Relaxed structures: BaCu2HfS4

A uniaxial stress strained BaCu2HfS4 along [100]. Positive strain is tensile. Indices refer to the conventional cell of the ordered crystal (I222). The atoms and the rest of the lattice relaxed, so that the only stress is the imposed one.

BaCu2HfS4 (I222), relaxed in AM05 (SIESTA):
{"group": "I222", "cell": {"a": 6.095, "b": 7.332, "c": 8.248}, "sites": [["Ba", "2a", 0, 0, 0], ["Cu", "4j", 0, 0.5, 0.1512], ["Hf", "2c", 0, 0, 0.5], ["S", "8k", 0.2182, 0.1857, 0.3236]]}

BaCu2HfS4 (I222), -2.4% uniaxial strain along [100], relaxed in r2SCAN (our DFT code):
{"group": "I222", "cell": {"a": 6.003, "b": 7.605, "c": 8.38}, "sites": [["Ba", "2a", 0, 0, 0], ["Cu", "4j", 0, 0.5, 0.1485], ["Hf", "2c", 0, 0, 0.5], ["S", "8k", 0.2217, 0.1799, 0.3263]]}

BaCu2HfS4 (I222), -2.4% uniaxial strain along [100], relaxed in PBEsol (our DFT code):
{"group": "I222", "cell": {"a": 5.893, "b": 7.421, "c": 8.247}, "sites": [["Ba", "2a", 0, 0, 0], ["Cu", "4j", 0, 0.5, 0.1499], ["Hf", "2c", 0, 0, 0.5], ["S", "8k", 0.2201, 0.1861, 0.3225]]}

BaCu2HfS4 (I222), -2.4% uniaxial strain along [100], relaxed in AM05 (SIESTA):
{"group": "I222", "cell": {"a": 5.949, "b": 7.413, "c": 8.302}, "sites": [["Ba", "2a", 0, 0, 0], ["Cu", "4j", 0, 0.5, 0.1499], ["Hf", "2c", 0, 0, 0.5], ["S", "8k", 0.217, 0.187, 0.3239]]}

BaCu2HfS4 (I222), -1.2% uniaxial strain along [100], relaxed in r2SCAN (our DFT code):
{"group": "I222", "cell": {"a": 6.077, "b": 7.559, "c": 8.353}, "sites": [["Ba", "2a", 0, 0, 0], ["Cu", "4j", 0, 0.5, 0.1491], ["Hf", "2c", 0, 0, 0.5], ["S", "8k", 0.2222, 0.1793, 0.3261]]}

BaCu2HfS4 (I222), -1.2% uniaxial strain along [100], relaxed in PBEsol (our DFT code):
{"group": "I222", "cell": {"a": 5.966, "b": 7.378, "c": 8.22}, "sites": [["Ba", "2a", 0, 0, 0], ["Cu", "4j", 0, 0.5, 0.1505], ["Hf", "2c", 0, 0, 0.5], ["S", "8k", 0.2207, 0.1855, 0.3223]]}

BaCu2HfS4 (I222), -1.2% uniaxial strain along [100], relaxed in AM05 (SIESTA):
{"group": "I222", "cell": {"a": 6.022, "b": 7.371, "c": 8.275}, "sites": [["Ba", "2a", 0, 0, 0], ["Cu", "4j", 0, 0.5, 0.1506], ["Hf", "2c", 0, 0, 0.5], ["S", "8k", 0.2176, 0.1864, 0.3238]]}

BaCu2HfS4 (I222), +1.2% uniaxial strain along [100], relaxed in r2SCAN (our DFT code):
{"group": "I222", "cell": {"a": 6.224, "b": 7.472, "c": 8.305}, "sites": [["Ba", "2a", 0, 0, 0], ["Cu", "4j", 0, 0.5, 0.1502], ["Hf", "2c", 0, 0, 0.5], ["S", "8k", 0.2232, 0.1779, 0.3259]]}

BaCu2HfS4 (I222), +1.2% uniaxial strain along [100], relaxed in PBEsol (our DFT code):
{"group": "I222", "cell": {"a": 6.111, "b": 7.294, "c": 8.173}, "sites": [["Ba", "2a", 0, 0, 0], ["Cu", "4j", 0, 0.5, 0.1516], ["Hf", "2c", 0, 0, 0.5], ["S", "8k", 0.2219, 0.1842, 0.3221]]}

BaCu2HfS4 (I222), +1.2% uniaxial strain along [100], relaxed in AM05 (SIESTA):
{"group": "I222", "cell": {"a": 6.169, "b": 7.291, "c": 8.223}, "sites": [["Ba", "2a", 0, 0, 0], ["Cu", "4j", 0, 0.5, 0.152], ["Hf", "2c", 0, 0, 0.5], ["S", "8k", 0.2188, 0.1851, 0.3236]]}

BaCu2HfS4 (I222), +2.4% uniaxial strain along [100], relaxed in r2SCAN (our DFT code):
{"group": "I222", "cell": {"a": 6.298, "b": 7.431, "c": 8.283}, "sites": [["Ba", "2a", 0, 0, 0], ["Cu", "4j", 0, 0.5, 0.1508], ["Hf", "2c", 0, 0, 0.5], ["S", "8k", 0.2237, 0.1771, 0.3258]]}

BaCu2HfS4 (I222), +2.4% uniaxial strain along [100], relaxed in PBEsol (our DFT code):
{"group": "I222", "cell": {"a": 6.183, "b": 7.252, "c": 8.153}, "sites": [["Ba", "2a", 0, 0, 0], ["Cu", "4j", 0, 0.5, 0.1522], ["Hf", "2c", 0, 0, 0.5], ["S", "8k", 0.2225, 0.1835, 0.3221]]}

BaCu2HfS4 (I222), +2.4% uniaxial strain along [100], relaxed in AM05 (SIESTA):
{"group": "I222", "cell": {"a": 6.242, "b": 7.252, "c": 8.2}, "sites": [["Ba", "2a", 0, 0, 0], ["Cu", "4j", 0, 0.5, 0.1527], ["Hf", "2c", 0, 0, 0.5], ["S", "8k", 0.2194, 0.1844, 0.3236]]}

BaCu2HfS4 (I222), +2.4% uniaxial strain along [100], other dimensions held, relaxed in r2SCAN (our DFT code):
{"group": "I222", "cell": {"a": 6.298, "b": 7.516, "c": 8.328}, "sites": [["Ba", "2a", 0, 0, 0], ["Cu", "4j", 0, 0.5, 0.1499], ["Hf", "2c", 0, 0, 0.5], ["S", "8k", 0.224, 0.1752, 0.3265]]}

BaCu2HfS4 (I222), +2.4% uniaxial strain along [100], other dimensions held, relaxed in PBEsol (our DFT code):
{"group": "I222", "cell": {"a": 6.183, "b": 7.336, "c": 8.195}, "sites": [["Ba", "2a", 0, 0, 0], ["Cu", "4j", 0, 0.5, 0.1512], ["Hf", "2c", 0, 0, 0.5], ["S", "8k", 0.223, 0.1815, 0.3229]]}

BaCu2HfS4 (I222), +2.4% uniaxial strain along [100], other dimensions held, relaxed in AM05 (SIESTA):
{"group": "I222", "cell": {"a": 6.242, "b": 7.332, "c": 8.25}, "sites": [["Ba", "2a", 0, 0, 0], ["Cu", "4j", 0, 0.5, 0.1514], ["Hf", "2c", 0, 0, 0.5], ["S", "8k", 0.2198, 0.1824, 0.3245]]}
